Relaxed structures: Ir2CoZn

The outermost plane of Co on both faces of a (110) film of Ir2CoZn was replaced by Fe, Ni or Ru. The film has 16 atoms in its cell. They relaxed, at the in-plane lattice that an earlier step gave it.

A (110) film of Ir2CoZn, about 8 Å thick, spin-polarized, relaxed in PBEsol:
16
Lattice="7.1208 0 0 0 3.8078 0 0 0 18.7118" pbc="T T F"
Zn 1.698 0 6.361
Ir 5.503 0 6.601
Co 0.012 1.904 6.614
Ir 3.512 1.904 6.555
Co 0.033 0 8.438
Ir 3.573 0 8.359
Zn 1.72 1.904 8.41
Ir 5.437 1.904 8.398
Zn 1.72 0 10.301
Ir 5.437 0 10.314
Co 0.033 1.904 10.274
Ir 3.573 1.904 10.353
Co 0.012 0 12.098
Ir 5.503 1.904 12.111
Ir 3.512 0 12.157
Zn 1.698 1.904 12.351

A (110) film of Ir2CoZn, about 8 Å thick, with Fe for the outermost Co, spin-polarized, relaxed in PBEsol:
16
Lattice="7.1208 0 0 0 3.8078 0 0 0 18.9899" pbc="T T F"
Zn 1.747 0 6.493
Ir 5.474 0 6.736
Ir 3.522 1.904 6.68
Fe 7.1 1.904 6.701
Ir 3.561 0 8.502
Zn 1.723 1.904 8.547
Ir 5.436 1.904 8.541
Co 0.045 0 8.572
Zn 1.723 0 10.443
Ir 5.436 0 10.449
Co 0.045 1.904 10.418
Ir 3.561 1.904 10.488
Ir 3.522 0 12.31
Fe 7.1 0 12.288
Ir 5.474 1.904 12.253
Zn 1.747 1.904 12.497

A (110) film of Ir2CoZn, about 8 Å thick, with Ni for the outermost Co, spin-polarized, relaxed in PBEsol:
16
Lattice="7.1208 0 0 0 3.8078 0 0 0 18.9899" pbc="T T F"
Zn 1.675 0 6.489
Ir 5.473 0 6.747
Ir 3.508 1.904 6.69
Ni 0.077 1.904 6.815
Ir 3.572 0 8.5
Ir 5.43 1.904 8.541
Co 0.025 0 8.575
Zn 1.729 1.904 8.562
Zn 1.729 0 10.427
Ir 5.43 0 10.449
Co 0.025 1.904 10.414
Ir 3.572 1.904 10.49
Ni 0.077 0 12.175
Ir 5.473 1.904 12.243
Ir 3.508 0 12.299
Zn 1.675 1.904 12.501

A (110) film of Ir2CoZn, about 8 Å thick, with Ru for the outermost Co, spin-polarized, relaxed in PBEsol:
16
Lattice="7.1208 0 0 0 3.8078 0 0 0 18.9899" pbc="T T F"
Zn 1.796 0 6.335
Ru 0.048 1.904 6.643
Ir 5.429 0 6.745
Ir 3.496 1.904 6.681
Co 0.027 0 8.524
Ir 3.546 0 8.51
Zn 1.707 1.904 8.55
Ir 5.44 1.904 8.552
Zn 1.707 0 10.44
Ir 5.44 0 10.438
Co 0.027 1.904 10.466
Ir 3.546 1.904 10.48
Ir 5.429 1.904 12.245
Ru 0.048 0 12.347
Ir 3.496 0 12.309
Zn 1.796 1.904 12.654
